Relaxed structures: LiNbS3

In LiNbS3, every Nb atom was replaced by V, Sb or Ta. Each began in the structure of LiNbS3, and the atoms and the lattice relaxed within its symmetry.

LiVS3 (R3c), held on the lattice of LiNbS3, relaxed in PBE (VASP):
{"group": "R3c", "cell": {"a": 6.319, "c": 17.018}, "sites": [["Li", "6a", 0, 0, 0.2081], ["S", "18b", 0.0467, 0.34, 0.6037], ["V", "6a", 0, 0, 0.4925]]}
